Relaxed structures: RhPt2Zn

In RhPt2Zn, every Rh atom was replaced by Cu, Ru or Ag. Each began in the structure of RhPt2Zn, and the atoms and the lattice relaxed within its symmetry.

RhPt2Zn (I-4m2), relaxed in PBEsol (our DFT code):
{"group": "I-4m2", "cell": {"a": 3.874, "c": 7.576}, "sites": [["Pt", "2b", 0, 0, 0.5], ["Pt", "2d", 0, 0.5, 0.75], ["Rh", "2a", 0, 0, 0], ["Zn", "2c", 0, 0.5, 0.25]]}

RhPt2Zn (I-4m2), relaxed in rev-vdW-DF2 (VASP):
{"group": "I-4m2", "cell": {"a": 3.906, "c": 7.643}, "sites": [["Pt", "2b", 0, 0, 0.5], ["Pt", "2d", 0, 0.5, 0.75], ["Rh", "2a", 0, 0, 0], ["Zn", "2c", 0, 0.5, 0.25]]}

RhPt2Zn (I-4m2), relaxed in TM (VASP):
{"group": "I-4m2", "cell": {"a": 3.878, "c": 7.592}, "sites": [["Pt", "2b", 0, 0, 0.5], ["Pt", "2d", 0, 0.5, 0.75], ["Rh", "2a", 0, 0, 0], ["Zn", "2c", 0, 0.5, 0.25]]}

RhPt2Zn (I-4m2), relaxed in MS2 (VASP):
{"group": "I-4m2", "cell": {"a": 3.882, "c": 7.52}, "sites": [["Pt", "2b", 0, 0, 0.5], ["Pt", "2d", 0, 0.5, 0.75], ["Rh", "2a", 0, 0, 0], ["Zn", "2c", 0, 0.5, 0.25]]}

RhPt2Zn (I-4m2), relaxed in HSE03 (our DFT code):
{"group": "I-4m2", "cell": {"a": 3.904, "c": 7.574}, "sites": [["Pt", "2b", 0, 0, 0.5], ["Pt", "2d", 0, 0.5, 0.75], ["Rh", "2a", 0, 0, 0], ["Zn", "2c", 0, 0.5, 0.25]]}

RhPt2Zn (I-4m2), relaxed in HSE06 (our DFT code):
{"group": "I-4m2", "cell": {"a": 3.903, "c": 7.559}, "sites": [["Pt", "2b", 0, 0, 0.5], ["Pt", "2d", 0, 0.5, 0.75], ["Rh", "2a", 0, 0, 0], ["Zn", "2c", 0, 0.5, 0.25]]}

CuPt2Zn (I-4m2), relaxed in PBEsol (our DFT code):
{"group": "I-4m2", "cell": {"a": 3.788, "c": 7.698}, "sites": [["Cu", "2a", 0, 0, 0], ["Pt", "2b", 0, 0, 0.5], ["Pt", "2d", 0, 0.5, 0.75], ["Zn", "2c", 0, 0.5, 0.25]]}

CuPt2Zn (I-4m2), relaxed in rev-vdW-DF2 (VASP):
{"group": "I-4m2", "cell": {"a": 3.822, "c": 7.782}, "sites": [["Cu", "2a", 0, 0, 0], ["Pt", "2b", 0, 0, 0.5], ["Pt", "2d", 0, 0.5, 0.75], ["Zn", "2c", 0, 0.5, 0.25]]}

CuPt2Zn (I-4m2), relaxed in TM (VASP):
{"group": "I-4m2", "cell": {"a": 3.782, "c": 7.724}, "sites": [["Cu", "2a", 0, 0, 0], ["Pt", "2b", 0, 0, 0.5], ["Pt", "2d", 0, 0.5, 0.75], ["Zn", "2c", 0, 0.5, 0.25]]}

CuPt2Zn (I-4m2), relaxed in MS2 (VASP):
{"group": "I-4m2", "cell": {"a": 3.782, "c": 7.651}, "sites": [["Cu", "2a", 0, 0, 0], ["Pt", "2b", 0, 0, 0.5], ["Pt", "2d", 0, 0.5, 0.75], ["Zn", "2c", 0, 0.5, 0.25]]}

CuPt2Zn (I-4m2), relaxed in HSE03 (our DFT code):
{"group": "I-4m2", "cell": {"a": 3.827, "c": 7.756}, "sites": [["Cu", "2a", 0, 0, 0], ["Pt", "2b", 0, 0, 0.5], ["Pt", "2d", 0, 0.5, 0.75], ["Zn", "2c", 0, 0.5, 0.25]]}

CuPt2Zn (I-4m2), relaxed in HSE06 (our DFT code):
{"group": "I-4m2", "cell": {"a": 3.825, "c": 7.752}, "sites": [["Cu", "2a", 0, 0, 0], ["Pt", "2b", 0, 0, 0.5], ["Pt", "2d", 0, 0.5, 0.75], ["Zn", "2c", 0, 0.5, 0.25]]}

RuPt2Zn (I-4m2), relaxed in PBEsol (our DFT code):
{"group": "I-4m2", "cell": {"a": 3.885, "c": 7.495}, "sites": [["Pt", "2b", 0, 0, 0.5], ["Pt", "2d", 0, 0.5, 0.75], ["Ru", "2a", 0, 0, 0], ["Zn", "2c", 0, 0.5, 0.25]]}

RuPt2Zn (I-4m2), relaxed in rev-vdW-DF2 (VASP):
{"group": "I-4m2", "cell": {"a": 3.917, "c": 7.555}, "sites": [["Pt", "2b", 0, 0, 0.5], ["Pt", "2d", 0, 0.5, 0.75], ["Ru", "2a", 0, 0, 0], ["Zn", "2c", 0, 0.5, 0.25]]}

RuPt2Zn (I-4m2), relaxed in TM (VASP):
{"group": "I-4m2", "cell": {"a": 3.893, "c": 7.493}, "sites": [["Pt", "2b", 0, 0, 0.5], ["Pt", "2d", 0, 0.5, 0.75], ["Ru", "2a", 0, 0, 0], ["Zn", "2c", 0, 0.5, 0.25]]}

RuPt2Zn (I-4m2), relaxed in MS2 (VASP):
{"group": "I-4m2", "cell": {"a": 3.897, "c": 7.431}, "sites": [["Pt", "2b", 0, 0, 0.5], ["Pt", "2d", 0, 0.5, 0.75], ["Ru", "2a", 0, 0, 0], ["Zn", "2c", 0, 0.5, 0.25]]}

RuPt2Zn (I-4m2), relaxed in HSE03 (our DFT code):
{"group": "I-4m2", "cell": {"a": 3.922, "c": 7.442}, "sites": [["Pt", "2b", 0, 0, 0.5], ["Pt", "2d", 0, 0.5, 0.75], ["Ru", "2a", 0, 0, 0], ["Zn", "2c", 0, 0.5, 0.25]]}

RuPt2Zn (I-4m2), relaxed in HSE06 (our DFT code):
{"group": "I-4m2", "cell": {"a": 3.922, "c": 7.42}, "sites": [["Pt", "2b", 0, 0, 0.5], ["Pt", "2d", 0, 0.5, 0.75], ["Ru", "2a", 0, 0, 0], ["Zn", "2c", 0, 0.5, 0.25]]}

AgPt2Zn (I-4m2), relaxed in PBEsol (our DFT code):
{"group": "I-4m2", "cell": {"a": 3.981, "c": 7.585}, "sites": [["Ag", "2a", 0, 0, 0], ["Pt", "2b", 0, 0, 0.5], ["Pt", "2d", 0, 0.5, 0.75], ["Zn", "2c", 0, 0.5, 0.25]]}

AgPt2Zn (I-4m2), relaxed in rev-vdW-DF2 (VASP):
{"group": "I-4m2", "cell": {"a": 4.017, "c": 7.662}, "sites": [["Ag", "2a", 0, 0, 0], ["Pt", "2b", 0, 0, 0.5], ["Pt", "2d", 0, 0.5, 0.75], ["Zn", "2c", 0, 0.5, 0.25]]}

AgPt2Zn (I-4m2), relaxed in TM (VASP):
{"group": "I-4m2", "cell": {"a": 3.98, "c": 7.608}, "sites": [["Ag", "2a", 0, 0, 0], ["Pt", "2b", 0, 0, 0.5], ["Pt", "2d", 0, 0.5, 0.75], ["Zn", "2c", 0, 0.5, 0.25]]}

AgPt2Zn (I-4m2), relaxed in MS2 (VASP):
{"group": "I-4m2", "cell": {"a": 3.989, "c": 7.52}, "sites": [["Ag", "2a", 0, 0, 0], ["Pt", "2b", 0, 0, 0.5], ["Pt", "2d", 0, 0.5, 0.75], ["Zn", "2c", 0, 0.5, 0.25]]}

AgPt2Zn (I-4m2), relaxed in HSE03 (our DFT code):
{"group": "I-4m2", "cell": {"a": 4.023, "c": 7.646}, "sites": [["Ag", "2a", 0, 0, 0], ["Pt", "2b", 0, 0, 0.5], ["Pt", "2d", 0, 0.5, 0.75], ["Zn", "2c", 0, 0.5, 0.25]]}

AgPt2Zn (I-4m2), relaxed in HSE06 (our DFT code):
{"group": "I-4m2", "cell": {"a": 4.021, "c": 7.637}, "sites": [["Ag", "2a", 0, 0, 0], ["Pt", "2b", 0, 0, 0.5], ["Pt", "2d", 0, 0.5, 0.75], ["Zn", "2c", 0, 0.5, 0.25]]}

AgPt2Zn (I-4m2), held on the lattice of RhPt2Zn, relaxed in r2SCAN (our DFT code):
{"group": "I-4m2", "cell": {"a": 3.891, "c": 7.629}, "sites": [["Ag", "2a", 0, 0, 0], ["Pt", "2b", 0, 0, 0.5], ["Pt", "2d", 0, 0.5, 0.75], ["Zn", "2c", 0, 0.5, 0.25]]}

AgPt2Zn (I-4m2), held on the lattice of RhPt2Zn, relaxed in PBEsol (our DFT code):
{"group": "I-4m2", "cell": {"a": 3.874, "c": 7.576}, "sites": [["Ag", "2a", 0, 0, 0], ["Pt", "2b", 0, 0, 0.5], ["Pt", "2d", 0, 0.5, 0.75], ["Zn", "2c", 0, 0.5, 0.25]]}

AgPt2Zn (I-4m2), held on the lattice of RhPt2Zn, relaxed in rev-vdW-DF2 (VASP):
{"group": "I-4m2", "cell": {"a": 3.906, "c": 7.643}, "sites": [["Ag", "2a", 0, 0, 0], ["Pt", "2b", 0, 0, 0.5], ["Pt", "2d", 0, 0.5, 0.75], ["Zn", "2c", 0, 0.5, 0.25]]}

AgPt2Zn (I-4m2), held on the lattice of RhPt2Zn, relaxed in TM (VASP):
{"group": "I-4m2", "cell": {"a": 3.879, "c": 7.591}, "sites": [["Ag", "2a", 0, 0, 0], ["Pt", "2b", 0, 0, 0.5], ["Pt", "2d", 0, 0.5, 0.75], ["Zn", "2c", 0, 0.5, 0.25]]}

AgPt2Zn (I-4m2), held on the lattice of RhPt2Zn, relaxed in MS2 (VASP):
{"group": "I-4m2", "cell": {"a": 3.882, "c": 7.52}, "sites": [["Ag", "2a", 0, 0, 0], ["Pt", "2b", 0, 0, 0.5], ["Pt", "2d", 0, 0.5, 0.75], ["Zn", "2c", 0, 0.5, 0.25]]}

AgPt2Zn (I-4m2), held on the lattice of RhPt2Zn, relaxed in HSE03 (our DFT code):
{"group": "I-4m2", "cell": {"a": 3.904, "c": 7.574}, "sites": [["Ag", "2a", 0, 0, 0], ["Pt", "2b", 0, 0, 0.5], ["Pt", "2d", 0, 0.5, 0.75], ["Zn", "2c", 0, 0.5, 0.25]]}

AgPt2Zn (I-4m2), held on the lattice of RhPt2Zn, relaxed in HSE06 (our DFT code):
{"group": "I-4m2", "cell": {"a": 3.903, "c": 7.559}, "sites": [["Ag", "2a", 0, 0, 0], ["Pt", "2b", 0, 0, 0.5], ["Pt", "2d", 0, 0.5, 0.75], ["Zn", "2c", 0, 0.5, 0.25]]}
